Relaxed structures: Ga3P2As

A uniaxial stress strained Ga3P2As along [100]. Positive strain is tensile. Indices refer to the conventional cell of the ordered crystal (P-4m2). On the cubic axes of the simpler crystal in which P and As aren't told apart, [100] is of the type <110>. The atoms and the rest of the lattice relaxed, so that the only stress is the imposed one.

Ga3P2As (P-4m2), relaxed in PBEsol (VASP):
{"group": "P-4m2", "cell": {"a": 3.897, "c": 16.519}, "sites": [["As", "2g", 0, 0.5, 0.5875], ["Ga", "1a", 0, 0, 0], ["Ga", "1c", 0.5, 0.5, 0.5], ["Ga", "2e", 0, 0, 0.3249], ["Ga", "2f", 0.5, 0.5, 0.1624], ["P", "2g", 0, 0.5, 0.2437], ["P", "2g", 0, 0.5, 0.9188]]}

Ga3P2As (P-4m2), +0.75% uniaxial strain along [100], relaxed in PBEsol (VASP):
{"group": "Pmm2", "cell": {"a": 3.897, "b": 3.926, "c": 16.465}, "sites": [["As", "1b", 0, 0.5, 0.5877], ["As", "1c", 0.5, 0, 0.4127], ["Ga", "1a", 0, 0, 0.3247], ["Ga", "1a", 0, 0, 0.675], ["Ga", "1a", 0, 0, 0.9998], ["Ga", "1d", 0.5, 0.5, 0.1622], ["Ga", "1d", 0.5, 0.5, 0.4998], ["Ga", "1d", 0.5, 0.5, 0.8375], ["P", "1b", 0, 0.5, 0.2438], ["P", "1b", 0, 0.5, 0.919], ["P", "1c", 0.5, 0, 0.0814], ["P", "1c", 0.5, 0, 0.7565]]}

Ga3P2As (P-4m2), +1.5% uniaxial strain along [100], relaxed in PBEsol (VASP):
{"group": "Pmm2", "cell": {"a": 3.896, "b": 3.956, "c": 16.409}, "sites": [["As", "1b", 0, 0.5, 0.5879], ["As", "1c", 0.5, 0, 0.4129], ["Ga", "1a", 0, 0, 0.3245], ["Ga", "1a", 0, 0, 0.6748], ["Ga", "1a", 0, 0, 0.9997], ["Ga", "1d", 0.5, 0.5, 0.162], ["Ga", "1d", 0.5, 0.5, 0.4996], ["Ga", "1d", 0.5, 0.5, 0.8373], ["P", "1b", 0, 0.5, 0.244], ["P", "1b", 0, 0.5, 0.9192], ["P", "1c", 0.5, 0, 0.0815], ["P", "1c", 0.5, 0, 0.7567]]}

Ga3P2As (P-4m2), +2.25% uniaxial strain along [100], relaxed in PBEsol (VASP):
{"group": "Pmm2", "cell": {"a": 3.896, "b": 3.985, "c": 16.353}, "sites": [["As", "1b", 0, 0.5, 0.5881], ["As", "1c", 0.5, 0, 0.413], ["Ga", "1a", 0, 0, 0.3243], ["Ga", "1a", 0, 0, 0.6747], ["Ga", "1a", 0, 0, 0.9995], ["Ga", "1d", 0.5, 0.5, 0.1618], ["Ga", "1d", 0.5, 0.5, 0.4994], ["Ga", "1d", 0.5, 0.5, 0.8372], ["P", "1b", 0, 0.5, 0.2441], ["P", "1b", 0, 0.5, 0.9194], ["P", "1c", 0.5, 0, 0.0817], ["P", "1c", 0.5, 0, 0.7569]]}

Ga3P2As (P-4m2), +2.25% uniaxial strain along [100], other dimensions held, relaxed in PBEsol (VASP):
{"group": "Pmm2", "cell": {"a": 3.897, "b": 3.985, "c": 16.519}, "sites": [["As", "1b", 0, 0.5, 0.588], ["As", "1c", 0.5, 0, 0.413], ["Ga", "1a", 0, 0, 0.3244], ["Ga", "1a", 0, 0, 0.6746], ["Ga", "1a", 0, 0, 0.9995], ["Ga", "1d", 0.5, 0.5, 0.1619], ["Ga", "1d", 0.5, 0.5, 0.4995], ["Ga", "1d", 0.5, 0.5, 0.8372], ["P", "1b", 0, 0.5, 0.2441], ["P", "1b", 0, 0.5, 0.9193], ["P", "1c", 0.5, 0, 0.0817], ["P", "1c", 0.5, 0, 0.7568]]}
